Computed properties of VW7Mo4Pd4 (I4mm)

VW7Mo4Pd4 was built from V2MoPd (P4/nmm) by replacing 87.5% of the V by W in an ordered pattern.

How was it computed?
Structure relaxed by r2SCAN in our DFT code. Relaxed separately: the hybrid HSE06 (our DFT code) and PBEsol (our DFT code).

Computing times, on virtual CPUs of a shared AMD EPYC server
Method | k-points | One run
r2SCAN (our DFT code) | 7×7×7 | 3.2 min on 1 CPU
r2SCAN (VASP) | 7×7×7 | not given
PBEsol (our DFT code) | 7×7×7 | 2.1 min on 1 CPU
r2SCAN+SOC (our DFT code) | 7×7×7 | 2.1 min on 4 CPUs
HSE06 (our DFT code) | 7×7×7 | 86 s on 16 CPUs
One run is the wall time to compute the 16-atom cell from scratch, at fixed geometry with those k-points, plus any analysis of its bands, orbitals and charges, which differs between methods.

HSE06 tends to make a metal's bands too wide and its moments too large, so a GGA is often nearer to measurement. The density of states is a broadened average over interpolated bands, and can be 20% or more from the value at the Fermi level itself. A review of the runs doubts the density of states, as the average over energy may be far from the value at the Fermi level itself, and can even change the other way.

What does the calculation predict?
Property | r2SCAN | HSE06 | PBEsol
Formation energy (eV/atom) | 0.052 | 0.032 | 0.026
Volume per atom (Å³) | 15.38 | 15.22 | 15.13
Bulk modulus (GPa) | n/a | n/a | 280
Density of states within 0.4 eV of E_F (states/eV per atom) | 0.70 | 0.55 | 0.72
Shear modulus (GPa) | n/a | n/a | 99
Debye temperature from elasticity (K) | n/a | n/a | 351

It has no band gap in r2SCAN. It has none in HSE06 either.

What is known of its stability?
At 0 K, the machine-learned potential PET-MAD-S 1.6 finds no imaginary vibration in a supercell of 64 atoms. In r2SCAN it is unstable against its elements.

Where are the atoms?
The crystal is tetragonal (I4mm). Its primitive cell in POSCAR format:
VW7Mo4Pd4
1.0
-3.1868 3.1868 0
-3.1868 -3.1868 0
3.1868 0 12.1156
V W Mo Pd
1 7 4 4
Direct
0.7837 0.7837 0.0674
0.2825 0.2825 0.0651
0.7179 0.2179 0.9359
0.2179 0.7179 0.9359
0.9085 0.9085 0.317
0.4087 0.4087 0.3174
0.5908 0.0908 0.6815
0.0908 0.5908 0.6815
0.1536 0.1536 0.8071
0.6544 0.6544 0.8088
0.3459 0.8459 0.1917
0.8459 0.3459 0.1917
0.0312 0.0312 0.5625
0.5315 0.5315 0.563
0.4684 0.9684 0.4368
0.9684 0.4684 0.4368